Relaxed structures: BaTiO3

Shear strain was applied to BaTiO3 between [001] and [110]. The strain is the decrease of the right angle between them, in hundredths of a radian. Only the atoms relaxed in the strained cells.

BaTiO3 (Pm-3m), +1.5% shear strain between [001] and [110], relaxed in PBEsol (VASP):
{"group": "C2/m", "cell": {"a": 5.617, "b": 5.617, "c": 3.972, "beta": 90.86}, "sites": [["Ba", "2a", 0, 0, 0], ["O", "2b", 0, 0.5, 0], ["O", "4f", 0.25, 0.25, 0.5], ["Ti", "2d", 0, 0.5, 0.5]]}

BaTiO3 (Pm-3m), +1.5% shear strain between [001] and [110], relaxed in r2SCAN (VASP):
{"group": "C2/m", "cell": {"a": 5.654, "b": 5.653, "c": 3.998, "beta": 90.86}, "sites": [["Ba", "2a", 0, 0, 0], ["O", "2b", 0, 0.5, 0], ["O", "4f", 0.25, 0.25, 0.5], ["Ti", "2d", 0, 0.5, 0.5]]}

BaTiO3 (Pm-3m), +3% shear strain between [001] and [110], relaxed in PBEsol (VASP):
{"group": "C2/m", "cell": {"a": 5.618, "b": 5.617, "c": 3.972, "beta": 91.72}, "sites": [["Ba", "2a", 0, 0, 0], ["O", "2b", 0, 0.5, 0], ["O", "4f", 0.25, 0.25, 0.5], ["Ti", "2d", 0, 0.5, 0.5]]}

BaTiO3 (Pm-3m), +3% shear strain between [001] and [110], relaxed in r2SCAN (VASP):
{"group": "C2/m", "cell": {"a": 5.654, "b": 5.653, "c": 3.998, "beta": 91.72}, "sites": [["Ba", "2a", 0, 0, 0], ["O", "2b", 0, 0.5, 0], ["O", "4f", 0.25, 0.25, 0.5], ["Ti", "2d", 0, 0.5, 0.5]]}

BaTiO3 (Pm-3m), +4.5% shear strain between [001] and [110], relaxed in PBEsol (VASP):
{"group": "C2/m", "cell": {"a": 5.619, "b": 5.617, "c": 3.973, "beta": 92.58}, "sites": [["Ba", "2a", 0, 0, 0], ["O", "2b", 0, 0.5, 0], ["O", "4f", 0.25, 0.25, 0.5], ["Ti", "2d", 0, 0.5, 0.5]]}

BaTiO3 (Pm-3m), +4.5% shear strain between [001] and [110], relaxed in r2SCAN (VASP):
{"group": "C2/m", "cell": {"a": 5.655, "b": 5.653, "c": 3.999, "beta": 92.58}, "sites": [["Ba", "2a", 0, 0, 0], ["O", "2b", 0, 0.5, 0], ["O", "4f", 0.25, 0.25, 0.5], ["Ti", "2d", 0, 0.5, 0.5]]}
